Hexagonal GaVS2Se2 from first principles

This crystal was derived from FeVS2Se2 (P-6m2; itself made from MoS2 by substitution) by replacing Fe by Ga.

Method
We optimised the atoms and lattice with plane-wave PBE+D3(BJ), keeping the symmetry. We then ran r2SCAN+rVV10 on the result.

Computing times, on virtual CPUs of a shared Intel Xeon (Granite Rapids) server
Method | k-points | One run
PBE+D3(BJ) | 13×13×3 | 3.1 min on 1 CPU
r2SCAN+rVV10 | 13×13×3 | 3.2 min on 1 CPU
One run is the wall time to compute the 6-atom cell from scratch, at fixed geometry with those k-points, plus any analysis of its bands, orbitals and charges, which differs between methods.

A machine-learned potential finds that this structure, once disturbed, distorts and gains at least 95 meV per atom. The density of states is a broadened average over interpolated bands, and can be 20% or more from the value at the Fermi level itself. The formation energy's elemental references include the S8 molecule. Bulk GaVS2Se2 was computed with parallel spins. At its relaxed geometry under PBE+D3(BJ), the lower of two antiparallel starts ends within 15 meV per magnetic atom, so the true order is left open.

Properties
Formation energy (eV/atom): PBE+D3(BJ) gives −0.428
Spin moment per atom (μB): PBE+D3(BJ) gives 0.22, r2SCAN+rVV10 gives 0.27
Volume per atom (Å³): PBE+D3(BJ) gives 18.51
Density of states at E_F (states/eV per atom): PBE+D3(BJ) gives 0.68, r2SCAN+rVV10 gives 0.48

It has no band gap in PBE+D3(BJ), and the states at the Fermi level are mainly S p and V d.

Structure
The crystal is hexagonal (P-6m2). Its primitive cell in POSCAR format:
GaVS2Se2
1.0
3.3852 0 0
-1.6926 2.9317 0
0 0 11.1888
S V Ga Se
2 1 1 2
Direct
0.6667 0.3333 0.3684
0.6667 0.3333 0.6316
0.6667 0.3333 0
0.3333 0.6667 0.5
0.3333 0.6667 0.1386
0.3333 0.6667 0.8614